Relaxed structures from a DFT study of Zn on Si's site in Si3N4 (P63/m)

They can include metastable forms and reference structures, such as a clean host or a free molecule. Learned potentials proposed many of the starting structures, and made any amorphous part.

A periodic cell (N48Si35Zn, charge -2), relaxed in r2SCAN:
84
Lattice="3.8028 -6.5866 5.8122 -7.6055 0 5.8122 -3.8028 -6.5866 -5.8122" pbc="T T T"
N -2.796 -8.742 -2.178
N -6.256 -6.425 -2.154
N -2.399 -4.588 -2.184
N -1.136 -11.024 -0.904
Si -3.577 -9.281 -0.72
N -5.176 -8.572 -0.725
N -8.986 -6.811 -0.744
N -1.451 -6.764 -0.735
Si -6.203 -5.441 -0.729
Si -1.587 -5.049 -0.736
N -4.783 -4.453 -0.681
N -1.374 -1.958 -0.736
Zn -0.26 -10.506 0.73
N -7.598 -8.78 0.71
N -2.792 -8.745 0.727
N 0.019 -8.593 0.737
Si -6.005 -8.111 0.73
Si -8.975 -7.725 0.728
Si -1.375 -7.713 0.731
N -6.188 -6.388 0.736
N -2.395 -4.584 0.735
Si -3.992 -3.919 0.737
N -3.8 -2.2 0.731
Si -2.213 -1.504 0.72
Si -2.442 -12.028 2.206
Si -5.415 -11.66 2.182
N -3.837 -10.991 2.16
Si -3.581 -9.282 2.175
N -5.176 -8.566 2.184
N -8.979 -6.807 2.199
N -1.465 -6.766 2.198
Si -6.207 -5.439 2.187
Si 1.405 -5.419 2.176
Si -9.171 -5.07 2.164
Si -1.578 -5.054 2.188
N -7.563 -4.393 2.221
N -4.795 -4.431 2.182
N 0.014 -4.378 2.185
Si -7.393 -2.68 2.181
Si 0.216 -2.661 2.182
N -1.375 -1.967 2.174
N -1.126 -11.044 2.36
N -6.224 -11.211 3.634
Si -7.827 -10.515 3.633
Si -0.222 -10.531 3.639
N -7.599 -8.788 3.629
N -2.795 -8.753 3.63
Si -6.011 -8.119 3.645
Si 1.57 -8.123 3.61
Si -1.383 -7.751 3.623
Si -8.977 -7.746 3.648
N -6.178 -6.385 3.641
N 1.336 -6.414 3.593
N -2.421 -4.603 3.639
Si -4.004 -3.914 3.623
N -6.578 -2.174 3.633
N -3.8 -2.211 3.608
Si -2.212 -1.535 3.638
Si -5.172 -1.161 3.627
N -0.013 -8.803 3.657
N -3.761 -10.981 5.047
Si -5.369 -11.659 5.099
Si -3.589 -9.269 5.08
N -5.157 -8.545 5.089
N -1.428 -6.801 5.084
Si -6.207 -5.417 5.084
Si 1.363 -5.441 5.05
Si -1.603 -5.076 5.091
N -7.593 -4.379 5.096
N -4.817 -4.386 5.063
N -0.032 -4.402 5.089
Si -7.394 -2.661 5.084
N -6.079 -11.252 6.538
N -2.774 -8.779 6.538
Si -6.022 -8.075 6.537
Si -1.381 -7.751 6.533
N 1.378 -6.381 6.534
N -6.111 -6.33 6.529
N -2.448 -4.635 6.533
Si -4.015 -3.907 6.524
N -6.586 -2.157 6.538
N -5.155 -8.541 7.988
N -1.421 -6.803 7.984
N -4.811 -4.392 7.959

A periodic cell (N48Si35Zn, atomic moments summing to 1.4 μB), relaxed in r2SCAN:
84
Lattice="3.8028 -6.5866 5.8122 -7.6055 0 5.8122 -3.8028 -6.5866 -5.8122" pbc="T T T"
N -2.795 -8.756 -2.174
N -6.249 -6.421 -2.154
N -2.405 -4.597 -2.174
N -1.106 -11.043 -0.882
Si -3.595 -9.282 -0.724
N -5.18 -8.569 -0.722
N -9.005 -6.812 -0.736
N -1.436 -6.77 -0.734
Si -6.202 -5.447 -0.727
Si -1.585 -5.043 -0.722
N -4.796 -4.436 -0.691
N -1.382 -1.968 -0.738
Zn -0.251 -10.528 0.729
N -7.599 -8.78 0.738
N -2.792 -8.759 0.727
N 0.023 -8.601 0.73
Si -6.009 -8.107 0.73
Si -8.983 -7.743 0.728
Si -1.443 -7.68 0.731
N -6.194 -6.383 0.736
N -2.406 -4.593 0.735
Si -3.999 -3.916 0.737
N -3.803 -2.2 0.705
Si -2.213 -1.515 0.722
Si -2.448 -12.047 2.204
Si -5.41 -11.665 2.171
N -3.826 -10.992 2.172
Si -3.594 -9.282 2.179
N -5.181 -8.563 2.185
N -9 -6.81 2.193
N -1.444 -6.771 2.194
Si -6.2 -5.437 2.186
Si 1.401 -5.409 2.181
Si -9.157 -5.084 2.202
Si -1.58 -5.045 2.188
N -7.572 -4.392 2.219
N -4.803 -4.421 2.181
N 0.011 -4.38 2.181
Si -7.385 -2.677 2.184
Si 0.209 -2.664 2.18
N -1.38 -1.973 2.177
N -1.103 -11.056 2.335
N -6.222 -11.206 3.626
Si -7.817 -10.521 3.622
Si -0.215 -10.538 3.646
N -2.793 -8.759 3.628
N -0.014 -8.801 3.571
Si -6.003 -8.101 3.638
Si 1.582 -8.113 3.618
Si -8.999 -7.746 3.645
Si -1.394 -7.744 3.628
N -6.182 -6.379 3.642
N 1.346 -6.409 3.595
N -2.423 -4.609 3.635
Si -4.004 -3.911 3.624
N -6.587 -2.17 3.633
N -3.804 -2.207 3.615
Si -2.216 -1.536 3.638
Si -5.178 -1.163 3.624
N -7.602 -8.782 3.706
N -3.77 -10.979 5.049
Si -5.355 -11.676 5.06
Si -3.583 -9.267 5.081
N -5.166 -8.552 5.086
N -1.419 -6.802 5.082
Si 1.355 -5.455 5.057
Si -6.204 -5.404 5.078
Si -1.602 -5.076 5.085
N -7.596 -4.38 5.091
N -4.814 -4.383 5.067
N -0.021 -4.404 5.09
Si -7.396 -2.66 5.085
N -6.045 -11.211 6.537
N -2.78 -8.777 6.538
Si -5.949 -8.034 6.537
Si -1.381 -7.75 6.533
N 1.393 -6.386 6.534
N -6.124 -6.324 6.53
N -2.441 -4.631 6.531
Si -4.01 -3.906 6.523
N -6.593 -2.16 6.539
N -5.166 -8.552 7.988
N -1.417 -6.802 7.983
N -4.811 -4.387 7.965

A periodic cell (N48Si35Zn, charge +2), relaxed in r2SCAN:
84
Lattice="3.8028 -6.5866 5.8122 -7.6055 0 5.8122 -3.8028 -6.5866 -5.8122" pbc="T T T"
Si -4.006 -4.044 -2.26
N -2.799 -8.747 -2.172
N -6.268 -6.432 -2.163
N -2.387 -4.63 -2.173
N -1.111 -11.008 -0.887
Si -6.194 -5.44 -0.757
N -4.792 -4.393 -0.756
N -1.401 -1.981 -0.77
Si -3.595 -9.269 -0.721
N -5.177 -8.563 -0.721
N -9.002 -6.809 -0.734
N -1.357 -6.83 -0.668
Si -1.569 -5.079 -0.709
N -3.802 -2.197 0.602
Zn -0.226 -10.557 0.706
N -7.602 -8.78 0.723
N -2.782 -8.782 0.743
Si -6.009 -8.105 0.726
Si -8.99 -7.741 0.731
N -6.168 -6.37 0.715
N -2.41 -4.575 0.709
Si -3.998 -3.909 0.694
Si -2.214 -1.515 0.697
Si -1.46 -7.687 0.832
N 0.02 -8.621 1.443
Si -2.457 -12.081 2.187
N -3.84 -11.011 2.178
Si -3.616 -9.294 2.184
N -5.194 -8.573 2.191
N -8.983 -6.819 2.208
N -1.57 -6.692 2.207
Si -6.167 -5.447 2.177
Si 1.381 -5.392 2.161
Si -9.123 -5.095 2.197
Si -1.611 -4.982 2.185
N -7.54 -4.405 2.234
N -4.789 -4.406 2.155
N -0.002 -4.362 2.173
Si -7.319 -2.696 2.195
Si 0.204 -2.644 2.176
N -1.395 -1.975 2.161
N -1.103 -11.131 2.283
N -0.002 -8.746 3.041
N -6.237 -11.229 3.617
Si -7.82 -10.523 3.595
N -2.822 -8.758 3.642
Si 1.679 -8.052 3.574
Si -1.496 -7.675 3.587
N -6.159 -6.392 3.632
N 1.352 -6.382 3.592
N -2.421 -4.561 3.645
Si -4.013 -3.905 3.618
N -6.551 -2.193 3.649
N -3.803 -2.203 3.596
Si -2.212 -1.542 3.633
Si -5.171 -1.16 3.624
N -7.604 -8.799 3.707
Si -6.016 -8.112 3.651
Si -8.989 -7.763 3.666
N -3.774 -10.983 5.014
Si -5.362 -11.68 5.056
Si -3.615 -9.27 5.097
N -5.236 -8.588 5.14
N -1.405 -6.807 5.058
Si -6.197 -5.427 5.069
Si 1.35 -5.44 5.059
Si -1.603 -5.062 5.077
N -7.589 -4.393 5.09
N -4.818 -4.397 5.06
N -0.02 -4.393 5.099
Si -7.39 -2.669 5.078
N -6.011 -11.183 6.541
N -2.764 -8.798 6.524
Si -1.379 -7.755 6.511
N -6.175 -6.357 6.526
N 1.376 -6.395 6.51
N -2.445 -4.643 6.523
Si -4.011 -3.913 6.509
N -6.606 -2.148 6.532
Si -5.946 -8.055 6.635
N -4.824 -4.389 7.944
N -5.05 -8.516 8.006
N -1.418 -6.822 7.967
Si -1.631 -5.105 7.973

A periodic cell (N48Si35Zn, charge -1, atomic moments summing to 0.7 μB), relaxed in r2SCAN:
84
Lattice="3.8028 -6.5866 5.8122 -7.6055 0 5.8122 -3.8028 -6.5866 -5.8122" pbc="T T T"
N -2.795 -8.743 -2.176
N -6.246 -6.425 -2.156
N -2.391 -4.596 -2.184
N -1.131 -11.03 -0.892
Si -3.586 -9.289 -0.727
N -5.175 -8.575 -0.724
N -8.982 -6.809 -0.743
N -1.427 -6.77 -0.735
Si -6.197 -5.443 -0.732
Si -1.576 -5.041 -0.733
N -4.778 -4.446 -0.692
N -1.373 -1.966 -0.735
Zn -0.258 -10.538 0.728
N -7.596 -8.778 0.735
N -2.793 -8.755 0.727
N 0.027 -8.602 0.728
Si -6.003 -8.109 0.729
Si -8.975 -7.724 0.727
Si -1.436 -7.686 0.728
N -6.177 -6.387 0.733
N -2.393 -4.595 0.734
Si -3.988 -3.923 0.733
N -3.795 -2.205 0.707
Si -2.209 -1.508 0.722
Si -2.443 -12.037 2.204
Si -5.412 -11.665 2.181
N -3.833 -10.996 2.159
Si -3.586 -9.293 2.181
N -5.176 -8.568 2.183
N -8.973 -6.807 2.199
N -1.435 -6.774 2.193
Si -6.198 -5.437 2.182
Si 1.409 -5.41 2.185
Si -9.161 -5.069 2.16
Si -1.57 -5.048 2.188
N -7.556 -4.395 2.224
N -4.789 -4.43 2.179
N 0.02 -4.378 2.185
Si -7.378 -2.688 2.181
Si 0.217 -2.66 2.179
N -1.375 -1.975 2.175
N -1.124 -11.043 2.347
N -6.216 -11.208 3.636
Si -7.818 -10.531 3.641
Si -0.212 -10.548 3.631
N -2.795 -8.751 3.629
N -0.006 -8.803 3.578
Si -5.996 -8.107 3.639
Si 1.588 -8.115 3.619
Si -1.388 -7.751 3.629
Si -8.986 -7.745 3.641
N -6.171 -6.382 3.641
N 1.341 -6.412 3.596
N -2.419 -4.617 3.635
Si -3.999 -3.916 3.623
N -6.579 -2.171 3.633
N -3.796 -2.213 3.61
Si -2.21 -1.535 3.637
Si -5.168 -1.162 3.628
N -7.594 -8.786 3.708
N -3.756 -10.984 5.043
Si -5.362 -11.66 5.102
Si -3.577 -9.279 5.083
N -5.152 -8.545 5.084
N -1.417 -6.807 5.083
Si -6.2 -5.409 5.079
Si 1.36 -5.446 5.058
Si -1.602 -5.081 5.091
N -7.586 -4.379 5.098
N -4.81 -4.386 5.068
N -0.03 -4.407 5.089
Si -7.386 -2.66 5.086
N -6.07 -11.229 6.539
N -2.772 -8.777 6.537
Si -5.942 -8.048 6.537
Si -1.375 -7.753 6.536
N 1.38 -6.387 6.534
N -6.119 -6.329 6.532
N -2.445 -4.641 6.533
Si -4.006 -3.905 6.526
N -6.582 -2.156 6.54
N -5.152 -8.544 7.993
N -1.414 -6.805 7.985
N -4.804 -4.386 7.966

A periodic cell (N48Si35Zn, charge +1, atomic moments summing to 2.1 μB), relaxed in r2SCAN:
84
Lattice="3.8028 -6.5866 5.8122 -7.6055 0 5.8122 -3.8028 -6.5866 -5.8122" pbc="T T T"
N -2.795 -8.761 -2.173
N -6.236 -6.414 -2.159
N -2.41 -4.604 -2.177
Si -4.011 -3.944 -2.15
N -1.105 -11.046 -0.879
Si -3.595 -9.278 -0.724
N -5.18 -8.565 -0.72
N -8.99 -6.813 -0.737
N -1.438 -6.771 -0.734
Si -6.195 -5.444 -0.72
Si -1.587 -5.046 -0.72
N -4.796 -4.432 -0.686
N -1.384 -1.966 -0.74
Zn -0.237 -10.529 0.727
N -7.599 -8.781 0.737
N -2.791 -8.765 0.73
N 0.022 -8.607 0.723
Si -6.012 -8.107 0.731
Si -8.982 -7.744 0.73
Si -1.444 -7.679 0.729
N -6.196 -6.382 0.737
N -2.405 -4.59 0.736
Si -3.996 -3.917 0.742
N -3.801 -2.197 0.704
Si -2.208 -1.516 0.72
Si -2.466 -12.044 2.2
Si -5.42 -11.668 2.17
N -3.833 -10.986 2.17
Si -3.602 -9.271 2.178
N -5.185 -8.56 2.186
N -8.995 -6.814 2.196
N -1.444 -6.771 2.194
Si -6.196 -5.438 2.188
Si 1.399 -5.408 2.177
Si -9.153 -5.092 2.205
Si -1.58 -5.044 2.187
N -7.571 -4.39 2.22
N -4.803 -4.417 2.183
N 0.011 -4.379 2.182
Si -7.387 -2.672 2.184
Si 0.212 -2.663 2.178
N -1.378 -1.97 2.176
N -1.106 -11.051 2.338
N -6.22 -11.209 3.628
Si -7.816 -10.524 3.619
N -2.79 -8.767 3.626
N -0.015 -8.8 3.57
Si -6.006 -8.099 3.641
Si 1.585 -8.114 3.615
Si -9 -7.749 3.648
Si -1.395 -7.741 3.626
N -6.184 -6.379 3.642
N 1.342 -6.409 3.598
N -2.421 -4.606 3.635
Si -4.005 -3.914 3.626
N -6.589 -2.166 3.631
N -3.803 -2.204 3.608
Si -2.211 -1.54 3.636
Si -5.181 -1.165 3.622
N -7.604 -8.786 3.709
N -3.765 -10.98 5.045
Si -5.35 -11.677 5.059
Si -3.583 -9.265 5.083
N -5.166 -8.558 5.086
N -1.417 -6.803 5.081
Si 1.351 -5.455 5.055
Si -6.206 -5.404 5.077
Si -1.609 -5.077 5.085
N -7.599 -4.377 5.085
N -4.816 -4.382 5.067
N -0.025 -4.404 5.094
Si -7.396 -2.656 5.083
N -6.046 -11.228 6.538
N -2.78 -8.777 6.537
Si -5.948 -8.031 6.535
Si -1.383 -7.749 6.533
N 1.392 -6.382 6.536
N -6.131 -6.324 6.529
N -2.442 -4.631 6.531
Si -4.014 -3.908 6.523
N -6.592 -2.159 6.537
N -5.169 -8.553 7.985
N -1.406 -6.801 7.982
N -4.81 -4.391 7.966

A periodic cell (N48Si35Zn, charge -4), relaxed in r2SCAN:
84
Lattice="3.8028 -6.5866 5.8122 -7.6055 0 5.8122 -3.8028 -6.5866 -5.8122" pbc="T T T"
N -2.632 -8.723 -2.179
N -6.213 -6.492 -2.158
N -2.412 -4.586 -2.18
N -1.11 -11.068 -0.913
Si -3.775 -9.23 -0.95
N -1.395 -1.931 -0.816
N -8.971 -6.834 -0.727
N -1.4 -6.738 -0.73
Si -6.209 -5.501 -0.741
Si -1.589 -5.034 -0.727
N -4.803 -4.47 -0.687
N -5.241 -8.454 -0.517
Si -2.271 -1.441 0.596
Zn -0.275 -10.5 0.721
N -2.825 -8.767 0.655
N 0.015 -8.585 0.733
Si -1.425 -7.749 0.701
N -2.427 -4.601 0.736
Si -4.012 -3.917 0.728
N -3.831 -2.203 0.663
N -7.64 -8.776 0.788
Si -6.072 -8.054 0.849
Si -9.044 -7.749 0.767
N -6.249 -6.34 0.794
N -1.434 -1.835 1.957
Si -3.584 -9.286 2.112
Si -2.45 -12.076 2.21
Si -5.411 -11.675 2.183
N -3.839 -11.003 2.17
N -5.165 -8.536 2.242
N -8.935 -6.775 2.207
N -1.501 -6.798 2.18
Si -6.235 -5.393 2.213
Si 1.367 -5.383 2.171
Si -9.175 -5.059 2.169
Si -1.596 -5.083 2.187
N -4.817 -4.404 2.183
N -0.029 -4.388 2.167
Si -7.39 -2.645 2.209
N -1.125 -11.08 2.347
N -7.585 -4.349 2.255
Si 0.005 -2.628 2.425
N -6.222 -11.23 3.636
Si -7.822 -10.506 3.635
Si -0.239 -10.545 3.633
N -2.799 -8.789 3.614
N -0.03 -8.809 3.625
Si 1.545 -8.099 3.568
Si -1.409 -7.765 3.609
N 1.287 -6.395 3.575
N -2.475 -4.691 3.634
Si -4.006 -3.917 3.631
N -3.721 -2.248 3.611
Si -1.99 -1.702 3.63
Si -5.087 -1.192 3.642
N -7.528 -8.781 3.659
Si -5.966 -8.094 3.687
Si -8.891 -7.721 3.654
N -6.181 -6.356 3.664
N -6.552 -2.159 3.655
N -3.761 -11.005 5.041
Si 1.316 -5.386 5.027
Si -5.367 -11.688 5.101
Si -3.581 -9.295 5.077
N -5.125 -8.52 5.12
N -1.462 -6.82 5.077
Si -6.23 -5.38 5.101
Si -1.62 -5.091 5.082
N -4.829 -4.369 5.078
N -0.078 -4.391 5.072
N -7.609 -4.343 5.099
Si -7.401 -2.612 5.136
N -6.081 -11.255 6.535
N -2.782 -8.789 6.545
Si -6.029 -8.052 6.537
Si -1.396 -7.758 6.529
N -6.122 -6.311 6.528
N 1.292 -6.337 6.476
N -2.467 -4.659 6.539
Si -4.025 -3.896 6.542
N -6.646 -2.143 6.603
N -5.155 -8.507 7.975
N -1.406 -6.821 7.989
N -4.812 -4.404 7.971

A periodic cell (N96Si71Zn, charge -2), relaxed in r2SCAN:
168
Lattice="0 13.1731 0 11.4083 6.5866 0 -3.8028 6.5866 -11.6244" pbc="T T T"
N -2.292 8.508 -10.899
N 1.024 10.98 -10.9
N 3.8 10.981 -10.897
Si -2.22 11.691 -10.9
Si 5.386 11.682 -10.901
Si 2.412 12.012 -10.901
N -2.308 13.441 -10.904
N 5.177 13.39 -10.902
N 1.336 15.125 -10.903
Zn 7.335 15.849 -10.901
Si -0.224 15.866 -10.902
N -2.791 17.609 -10.899
N -0.001 17.575 -10.902
N 4.807 17.603 -10.9
N 7.624 17.76 -10.896
Si 1.594 18.24 -10.898
Si -1.378 18.629 -10.899
Si 6.226 18.632 -10.898
N 1.417 19.966 -10.895
N 5.193 21.76 -10.896
Si 3.602 22.438 -10.895
Si -1.58 8.107 -9.461
Si -2.414 14.35 -9.453
Si 2.184 14.685 -9.454
N 3.756 15.36 -9.456
Si 4.021 17.067 -9.452
N -1.379 6.369 -9.425
N 0.031 8.781 -9.403
Si 0.204 10.493 -9.445
N -1.358 11.227 -9.447
N 6.223 11.22 -9.443
N 2.367 12.959 -9.447
Si 5.159 14.33 -9.419
N -1.028 15.389 -9.44
N 2.425 17.783 -9.445
N 6.141 19.582 -9.428
Si 1.391 20.914 -9.438
Si 6.015 21.294 -9.44
N 2.805 21.92 -9.444
N 7.607 21.975 -9.443
Si 7.81 23.693 -9.446
N 6.47 15.321 -9.264
Si -1.377 5.432 -7.985
N -2.415 8.565 -7.987
Si 3.591 9.255 -7.989
N 1.019 10.995 -7.989
N 3.79 10.965 -7.992
Si -2.224 11.651 -8.011
Si 5.376 11.65 -7.986
Si 2.416 12.015 -7.992
N 5.133 13.348 -7.963
N -2.403 13.386 -8.008
N 1.361 15.133 -7.993
Si 7.377 15.826 -7.983
Si -0.209 15.858 -7.994
N 0.005 17.568 -7.977
N 4.801 17.599 -7.99
N 7.598 17.562 -7.966
Si 1.599 18.235 -7.992
Si 6.217 18.601 -8
N 1.424 19.959 -7.985
N 5.185 21.754 -7.983
N 8.619 24.18 -7.987
N -1.025 15.348 -6.556
Si 8.984 20.911 -6.551
N -1.406 6.382 -6.531
Si 1.378 7.737 -6.536
Si -1.595 8.109 -6.545
N 0.003 8.78 -6.524
N 2.785 8.752 -6.537
Si 0.202 10.498 -6.545
Si 7.812 10.503 -6.537
N -1.379 11.207 -6.548
N 6.225 11.201 -6.535
N 2.38 12.966 -6.54
Si 5.189 14.326 -6.537
Si 2.213 14.693 -6.547
N 6.598 15.33 -6.491
N 3.804 15.368 -6.543
Si 4.013 17.084 -6.543
N 2.425 17.784 -6.533
N 6.189 19.555 -6.538
Si 6.015 21.278 -6.538
N 7.606 21.958 -6.54
N -0.002 4.387 -5.092
Si 1.589 5.061 -5.081
Si -1.382 5.43 -5.082
N 1.409 6.788 -5.082
N 5.177 8.558 -5.087
Si 3.591 9.259 -5.089
N 1.013 10.997 -5.091
N 3.798 10.975 -5.095
N 8.618 11.003 -5.085
Si 5.389 11.655 -5.083
Si 2.416 12.017 -5.09
N 5.205 13.375 -5.077
N 1.381 15.145 -5.097
N 8.991 15.147 -5.079
Si -0.209 15.84 -5.107
Si 7.4 15.839 -5.067
N 4.817 17.583 -5.087
N 7.602 17.561 -5.074
Si 9.192 18.241 -5.096
Si 6.22 18.601 -5.089
N 9.004 19.962 -5.102
N -1.01 15.331 -3.682
N 2.427 4.619 -3.63
N 6.183 6.379 -3.639
Si 1.379 7.739 -3.63
Si 6.013 8.103 -3.633
N 0.003 8.785 -3.631
N 2.779 8.764 -3.64
N 7.602 8.783 -3.64
Si 0.207 10.503 -3.636
Si 7.814 10.498 -3.63
N 6.225 11.194 -3.636
N 2.394 12.969 -3.643
N 9.996 12.968 -3.632
Si 5.185 14.325 -3.628
Si 2.207 14.698 -3.632
Si 9.821 14.692 -3.631
N 6.591 15.338 -3.618
N 3.806 15.365 -3.647
Si 4.009 17.083 -3.633
N 10.03 17.791 -3.641
Si 8.989 20.914 -3.643
Si -0.228 2.654 -2.192
N -0.006 4.389 -2.204
Si 1.581 5.062 -2.168
Si 6.219 5.428 -2.185
N 1.41 6.799 -2.175
N 5.162 8.546 -2.188
Si 3.592 9.271 -2.192
N 1.014 11.007 -2.187
N 3.808 10.979 -2.204
N 8.604 11.015 -2.185
Si 5.4 11.651 -2.178
Si 2.426 12.019 -2.189
Si 10.022 12.016 -2.171
N 5.226 13.373 -2.178
N 1.386 15.148 -2.188
N 8.991 15.168 -2.185
Si 7.397 15.841 -2.173
N 4.822 17.581 -2.187
N 7.593 17.552 -2.177
Si 9.178 18.236 -2.191
N 8.935 19.935 -2.217
N 10.269 8.739 -0.912
Si 8.961 7.743 -0.761
N 3.834 15.367 -0.77
Si 4.008 3.907 -0.73
N 2.445 4.64 -0.73
N 6.17 6.372 -0.731
Si 1.39 7.765 -0.729
Si 5.986 8.098 -0.726
N 0.002 8.803 -0.73
N 2.777 8.803 -0.743
N 7.557 8.773 -0.727
Si 0.205 10.52 -0.728
Si 7.823 10.48 -0.723
N 6.227 11.195 -0.726
N 2.423 12.955 -0.749
N 9.945 12.996 -0.742
Si 5.195 14.328 -0.727
Si 2.224 14.693 -0.713
Si 9.819 14.708 -0.729
N 6.608 15.334 -0.719
N 10.027 17.808 -0.733

A periodic cell (N96Si71Zn, atomic moments summing to 1.5 μB), relaxed in r2SCAN:
168
Lattice="0 13.1731 0 11.4083 6.5866 0 -3.8028 6.5866 -11.6244" pbc="T T T"
N -2.257 8.549 -10.899
N 1.02 10.979 -10.901
N 3.801 10.975 -10.9
Si -2.149 11.73 -10.899
Si 5.39 11.664 -10.899
Si 2.419 12.01 -10.902
N -2.319 13.444 -10.9
N 5.186 13.378 -10.899
N 1.351 15.126 -10.903
Zn 7.344 15.814 -10.898
Si -0.215 15.86 -10.906
N -2.791 17.601 -10.9
N 0.003 17.571 -10.898
N 4.811 17.59 -10.897
N 7.628 17.74 -10.896
Si 1.596 18.237 -10.896
Si -1.378 18.612 -10.899
Si 6.163 18.663 -10.898
N 1.415 19.966 -10.897
N 5.189 21.746 -10.896
Si 3.6 22.436 -10.894
Si 2.19 14.681 -9.451
N -1.396 6.364 -9.428
Si -1.56 8.09 -9.432
N 0.031 8.779 -9.406
Si 0.219 10.492 -9.441
N -1.358 11.224 -9.449
N 6.223 11.207 -9.442
N 2.375 12.956 -9.45
Si 5.153 14.309 -9.417
Si -2.407 14.363 -9.441
N -1.014 15.382 -9.443
N 3.768 15.357 -9.45
Si 4.01 17.063 -9.445
N 2.426 17.785 -9.442
N 6.161 19.578 -9.434
Si 1.4 20.907 -9.439
Si 6.017 21.305 -9.438
N 2.802 21.921 -9.444
N 7.609 21.969 -9.445
Si 7.812 23.688 -9.444
N 6.494 15.302 -9.281
Si -1.377 5.422 -7.98
N -2.409 8.556 -7.982
Si 3.593 9.251 -7.988
N 1.017 10.995 -7.989
N 3.79 10.961 -7.994
Si 5.378 11.641 -7.984
Si -2.211 11.659 -8.002
Si 2.42 12.013 -7.993
N 5.139 13.343 -7.963
N -2.391 13.386 -8.004
N 1.37 15.135 -7.993
Si -0.205 15.85 -7.99
Si 7.391 15.814 -7.975
N 0.008 17.561 -7.973
N 4.807 17.588 -7.991
N 7.6 17.561 -8.047
Si 1.598 18.238 -7.987
Si 6.208 18.603 -7.997
N 1.424 19.961 -7.987
N 5.184 21.74 -7.983
N 8.621 24.174 -7.987
N -1.404 6.374 -6.528
Si 1.385 7.736 -6.536
Si -1.591 8.1 -6.531
N 0.003 8.776 -6.53
N 2.788 8.752 -6.538
Si 0.208 10.495 -6.54
Si 7.812 10.497 -6.538
N -1.379 11.202 -6.549
N 6.226 11.193 -6.537
N 2.385 12.961 -6.543
Si 5.19 14.32 -6.534
Si 2.217 14.685 -6.547
N -1.015 15.35 -6.547
N 6.597 15.338 -6.5
N 3.808 15.364 -6.54
Si 4.012 17.079 -6.537
N 2.427 17.783 -6.532
N 6.199 19.548 -6.543
Si 8.993 20.918 -6.545
Si 6.019 21.276 -6.536
N 7.61 21.952 -6.54
N 0.002 4.386 -5.069
Si 1.593 5.065 -5.081
Si -1.382 5.425 -5.078
N 1.412 6.789 -5.082
N 5.18 8.548 -5.087
Si 3.597 9.255 -5.09
N 1.014 10.994 -5.088
N 3.8 10.971 -5.092
N 8.623 10.996 -5.087
Si 5.393 11.648 -5.086
Si 2.419 12.013 -5.093
N 5.212 13.37 -5.078
N 1.386 15.143 -5.097
N 8.989 15.138 -5.075
Si -0.201 15.838 -5.099
Si 7.403 15.838 -5.069
N 4.818 17.583 -5.086
N 7.606 17.559 -5.099
Si 9.197 18.242 -5.094
Si 6.221 18.599 -5.089
N 9.016 19.964 -5.1
N -1.011 15.339 -3.671
N 2.424 4.615 -3.626
N 6.19 6.374 -3.639
Si 1.387 7.74 -3.633
Si 6.018 8.099 -3.635
N 0.006 8.777 -3.63
N 2.784 8.763 -3.64
N 7.608 8.779 -3.638
Si 0.205 10.496 -3.636
Si 7.814 10.494 -3.635
N 6.229 11.195 -3.635
N 2.396 12.962 -3.643
N 10.003 12.961 -3.625
Si 5.19 14.323 -3.632
Si 2.213 14.687 -3.641
Si 9.824 14.688 -3.628
N 6.593 15.341 -3.621
N 3.807 15.365 -3.64
Si 4.011 17.082 -3.634
N 10.027 17.78 -3.643
Si 8.991 20.908 -3.639
Si -0.217 2.641 -2.196
Si 1.592 5.073 -2.173
Si 6.224 5.427 -2.187
N 1.41 6.798 -2.173
N 5.17 8.545 -2.189
Si 3.599 9.268 -2.195
N 1.015 11.001 -2.188
N 3.81 10.979 -2.198
N 8.609 11.002 -2.181
Si 5.402 11.65 -2.181
Si 2.424 12.011 -2.193
Si 10.009 12.014 -2.173
N 5.227 13.374 -2.181
N 1.392 15.146 -2.191
N 8.988 15.154 -2.182
Si 7.397 15.838 -2.175
N 7.595 17.548 -2.183
N 4.821 17.584 -2.187
Si 9.183 18.23 -2.192
N 8.943 19.931 -2.211
N -0.005 4.389 -2.124
N 10.293 8.719 -0.89
Si 8.955 7.723 -0.756
N 3.834 15.366 -0.769
Si 4.021 3.906 -0.736
N 2.443 4.637 -0.726
N 6.178 6.369 -0.73
Si 1.396 7.775 -0.735
Si 5.992 8.095 -0.73
N 0.003 8.796 -0.729
N 2.785 8.797 -0.745
N 7.57 8.77 -0.727
Si 0.206 10.516 -0.731
Si 7.814 10.476 -0.727
N 6.23 11.198 -0.726
N 2.408 12.953 -0.744
N 9.964 12.991 -0.737
Si 5.204 14.321 -0.73
Si 2.242 14.678 -0.742
Si 9.82 14.717 -0.729
N 6.605 15.335 -0.719
N 10.024 17.793 -0.733
